Relaxed structures: Sr2AlTaO6

One point defect at a time was put into Sr2AlTaO6: Sr vacancy; Li interstitial. The perfect cell has 40 atoms. Its lattice was held, and the atoms relaxed.

A neutral Li interstitial in Sr2AlTaO6 (Fm-3m), 40-atom cell, relaxed in PBEsol (VASP):
{"group": "Cmmm", "cell": {"a": 11.0, "b": 11.0, "c": 7.778}, "sites": [["Al", "4h", 0.2499, 0, 0.5], ["Al", "4i", 0, 0.2482, 0], ["Li", "2c", 0, 0.5, 0.5], ["O", "8n", 0, 0.2499, 0.2444], ["O", "8o", 0.2496, 0, 0.2549], ["O", "8p", 0.1215, 0.1283, 0], ["O", "8p", 0.1224, 0.3727, 0], ["O", "8q", 0.1243, 0.3814, 0.5], ["O", "8q", 0.1291, 0.1232, 0.5], ["Sr", "4k", 0, 0, 0.2521], ["Sr", "4l", 0, 0.5, 0.2081], ["Sr", "8m", 0.25, 0.25, 0.25], ["Ta", "4g", 0.2449, 0, 0], ["Ta", "4j", 0, 0.2485, 0.5]]}
